Relaxed structures: La6P2Se3S

In La6P2Se3S, every P atom was replaced by N, As or Sb. Each began in the structure of La6P2Se3S, and the atoms and the lattice relaxed within its symmetry.

La6P2Se3S (C2), relaxed in HSEsol:
{"group": "C2", "cell": {"a": 7.31, "b": 12.723, "c": 7.317, "beta": 109.51}, "sites": [["La", "4c", 0.2445, 0.9074, 0.2538], ["La", "4c", 0.2455, 0.753, 0.7458], ["La", "4c", 0.2457, 0.0898, 0.7461], ["P", "2a", 0, 0.7484, 0], ["P", "2b", 0, 0.2502, 0.5], ["S", "2b", 0, 0.9181, 0.5], ["Se", "2a", 0, 0.0833, 0], ["Se", "2a", 0, 0.4189, 0], ["Se", "2b", 0, 0.5807, 0.5]]}

La6P2Se3S (C2), relaxed in HSE06:
{"group": "C2", "cell": {"a": 7.369, "b": 12.842, "c": 7.375, "beta": 109.53}, "sites": [["La", "4c", 0.2445, 0.4065, 0.7539], ["La", "4c", 0.2455, 0.253, 0.2457], ["La", "4c", 0.2459, 0.5908, 0.2462], ["P", "2a", 0, 0.7502, 0], ["P", "2b", 0, 0.2485, 0.5], ["S", "2a", 0, 0.4181, 0], ["Se", "2a", 0, 0.0806, 0], ["Se", "2b", 0, 0.5831, 0.5], ["Se", "2b", 0, 0.919, 0.5]]}

La6N2Se3S (C2), relaxed in PBEsol:
{"group": "C2", "cell": {"a": 6.993, "b": 12.513, "c": 6.984, "beta": 112.25}, "sites": [["La", "4c", 0.2433, 0.7527, 0.7486], ["La", "4c", 0.2446, 0.1112, 0.7444], ["La", "4c", 0.2453, 0.8856, 0.2537], ["N", "2a", 0, 0.7517, 0], ["N", "2b", 0, 0.2495, 0.5], ["S", "2b", 0, 0.926, 0.5], ["Se", "2a", 0, 0.0742, 0], ["Se", "2a", 0, 0.4279, 0], ["Se", "2b", 0, 0.5718, 0.5]]}

La6N2Se3S (C2), relaxed in HSEsol:
{"group": "C2", "cell": {"a": 6.991, "b": 12.546, "c": 6.984, "beta": 112.28}, "sites": [["La", "4c", 0.2432, 0.7526, 0.7474], ["La", "4c", 0.245, 0.8848, 0.2536], ["La", "4c", 0.2452, 0.112, 0.7447], ["N", "2a", 0, 0.7517, 0], ["N", "2b", 0, 0.2496, 0.5], ["S", "2b", 0, 0.9265, 0.5], ["Se", "2a", 0, 0.0742, 0], ["Se", "2a", 0, 0.4277, 0], ["Se", "2b", 0, 0.5713, 0.5]]}

La6N2Se3S (C2), relaxed in HSE06:
{"group": "C2", "cell": {"a": 7.051, "b": 12.654, "c": 7.043, "beta": 112.35}, "sites": [["La", "4c", 0.2428, 0.2526, 0.247], ["La", "4c", 0.2447, 0.3843, 0.7535], ["La", "4c", 0.2451, 0.6124, 0.2443], ["N", "2a", 0, 0.7493, 0], ["N", "2b", 0, 0.2523, 0.5], ["S", "2a", 0, 0.4264, 0], ["Se", "2a", 0, 0.0713, 0], ["Se", "2b", 0, 0.5745, 0.5], ["Se", "2b", 0, 0.9275, 0.5]]}

La6As2Se3S (C2), relaxed in r2SCAN:
{"group": "C2", "cell": {"a": 7.472, "b": 12.944, "c": 7.476, "beta": 109.4}, "sites": [["As", "2a", 0, 0.7481, 0], ["As", "2b", 0, 0.2502, 0.5], ["La", "4c", 0.2443, 0.9118, 0.254], ["La", "4c", 0.2453, 0.7532, 0.7458], ["La", "4c", 0.2455, 0.0851, 0.746], ["S", "2b", 0, 0.9171, 0.5], ["Se", "2a", 0, 0.0845, 0], ["Se", "2a", 0, 0.4176, 0], ["Se", "2b", 0, 0.5822, 0.5]]}

La6As2Se3S (C2), relaxed in PBEsol:
{"group": "C2", "cell": {"a": 7.368, "b": 12.747, "c": 7.374, "beta": 109.35}, "sites": [["As", "2a", 0, 0.7503, 0], ["As", "2b", 0, 0.2478, 0.5], ["La", "4c", 0.2441, 0.4132, 0.7538], ["La", "4c", 0.2452, 0.2533, 0.2456], ["La", "4c", 0.2453, 0.5837, 0.2457], ["S", "2a", 0, 0.4168, 0], ["Se", "2a", 0, 0.0825, 0], ["Se", "2b", 0, 0.5852, 0.5], ["Se", "2b", 0, 0.9173, 0.5]]}

La6As2Se3S (C2), relaxed in HSEsol:
{"group": "C2", "cell": {"a": 7.375, "b": 12.771, "c": 7.384, "beta": 109.36}, "sites": [["As", "2a", 0, 0.7479, 0], ["As", "2b", 0, 0.2502, 0.5], ["La", "4c", 0.244, 0.9122, 0.254], ["La", "4c", 0.2452, 0.7533, 0.7456], ["La", "4c", 0.2453, 0.0846, 0.7458], ["S", "2b", 0, 0.917, 0.5], ["Se", "2a", 0, 0.0848, 0], ["Se", "2a", 0, 0.4175, 0], ["Se", "2b", 0, 0.5823, 0.5]]}

La6As2Se3S (C2), relaxed in HSE06:
{"group": "C2", "cell": {"a": 7.438, "b": 12.888, "c": 7.446, "beta": 109.38}, "sites": [["As", "2a", 0, 0.7502, 0], ["As", "2b", 0, 0.248, 0.5], ["La", "4c", 0.244, 0.4116, 0.7542], ["La", "4c", 0.2452, 0.2533, 0.2455], ["La", "4c", 0.2454, 0.5853, 0.2458], ["S", "2a", 0, 0.417, 0], ["Se", "2a", 0, 0.0822, 0], ["Se", "2b", 0, 0.5846, 0.5], ["Se", "2b", 0, 0.9176, 0.5]]}

La6Sb2Se3S (C2), relaxed in PBEsol:
{"group": "C2", "cell": {"a": 7.538, "b": 12.955, "c": 7.543, "beta": 109.56}, "sites": [["La", "4c", 0.2432, 0.924, 0.2543], ["La", "4c", 0.2445, 0.7537, 0.7447], ["La", "4c", 0.2449, 0.0724, 0.7455], ["S", "2b", 0, 0.9144, 0.5], ["Sb", "2a", 0, 0.7471, 0], ["Sb", "2b", 0, 0.2502, 0.5], ["Se", "2a", 0, 0.0882, 0], ["Se", "2a", 0, 0.4141, 0], ["Se", "2b", 0, 0.5856, 0.5]]}

La6Sb2Se3S (C2), relaxed in HSEsol:
{"group": "C2", "cell": {"a": 7.549, "b": 12.967, "c": 7.558, "beta": 109.55}, "sites": [["La", "4c", 0.2428, 0.4231, 0.755], ["La", "4c", 0.2444, 0.2538, 0.2446], ["La", "4c", 0.2447, 0.5732, 0.2453], ["S", "2a", 0, 0.4146, 0], ["Sb", "2a", 0, 0.7501, 0], ["Sb", "2b", 0, 0.2472, 0.5], ["Se", "2a", 0, 0.0854, 0], ["Se", "2b", 0, 0.5877, 0.5], ["Se", "2b", 0, 0.9145, 0.5]]}

La6Sb2Se3S (C2), relaxed in HSE06:
{"group": "C2", "cell": {"a": 7.617, "b": 13.088, "c": 7.625, "beta": 109.57}, "sites": [["La", "4c", 0.2427, 0.4226, 0.7553], ["La", "4c", 0.2444, 0.2539, 0.2445], ["La", "4c", 0.2447, 0.5738, 0.2453], ["S", "2a", 0, 0.4149, 0], ["Sb", "2a", 0, 0.7501, 0], ["Sb", "2b", 0, 0.2473, 0.5], ["Se", "2a", 0, 0.0852, 0], ["Se", "2b", 0, 0.5874, 0.5], ["Se", "2b", 0, 0.9147, 0.5]]}

La6As2Se3S (C2), held on the lattice of La6P2Se3S, relaxed in r2SCAN:
{"group": "C2", "cell": {"a": 7.406, "b": 12.894, "c": 7.409, "beta": 109.53}, "sites": [["As", "2a", 0, 0.7502, 0], ["As", "2b", 0, 0.248, 0.5], ["La", "4c", 0.2443, 0.4122, 0.7538], ["La", "4c", 0.2454, 0.2532, 0.2458], ["La", "4c", 0.2455, 0.5848, 0.246], ["S", "2a", 0, 0.4171, 0], ["Se", "2a", 0, 0.0822, 0], ["Se", "2b", 0, 0.5847, 0.5], ["Se", "2b", 0, 0.9176, 0.5]]}

La6As2Se3S (C2), held on the lattice of La6P2Se3S, relaxed in PBEsol:
{"group": "C2", "cell": {"a": 7.303, "b": 12.692, "c": 7.307, "beta": 109.49}, "sites": [["As", "2a", 0, 0.7476, 0], ["As", "2b", 0, 0.2503, 0.5], ["La", "4c", 0.244, 0.9134, 0.2536], ["La", "4c", 0.2452, 0.7533, 0.7456], ["La", "4c", 0.2452, 0.0833, 0.7457], ["S", "2b", 0, 0.9169, 0.5], ["Se", "2a", 0, 0.0853, 0], ["Se", "2a", 0, 0.4173, 0], ["Se", "2b", 0, 0.5824, 0.5]]}

La6As2Se3S (C2), held on the lattice of La6P2Se3S, relaxed in HSEsol:
{"group": "C2", "cell": {"a": 7.311, "b": 12.722, "c": 7.318, "beta": 109.51}, "sites": [["As", "2a", 0, 0.7503, 0], ["As", "2b", 0, 0.2478, 0.5], ["La", "4c", 0.244, 0.4126, 0.7538], ["La", "4c", 0.2452, 0.2533, 0.2456], ["La", "4c", 0.2453, 0.5843, 0.2458], ["S", "2a", 0, 0.417, 0], ["Se", "2a", 0, 0.0822, 0], ["Se", "2b", 0, 0.585, 0.5], ["Se", "2b", 0, 0.9175, 0.5]]}

La6As2Se3S (C2), held on the lattice of La6P2Se3S, relaxed in HSE06:
{"group": "C2", "cell": {"a": 7.369, "b": 12.841, "c": 7.375, "beta": 109.52}, "sites": [["As", "2a", 0, 0.7502, 0], ["As", "2b", 0, 0.2479, 0.5], ["La", "4c", 0.244, 0.412, 0.7539], ["La", "4c", 0.2453, 0.2533, 0.2456], ["La", "4c", 0.2454, 0.5849, 0.2458], ["S", "2a", 0, 0.4171, 0], ["Se", "2a", 0, 0.0821, 0], ["Se", "2b", 0, 0.5847, 0.5], ["Se", "2b", 0, 0.9176, 0.5]]}
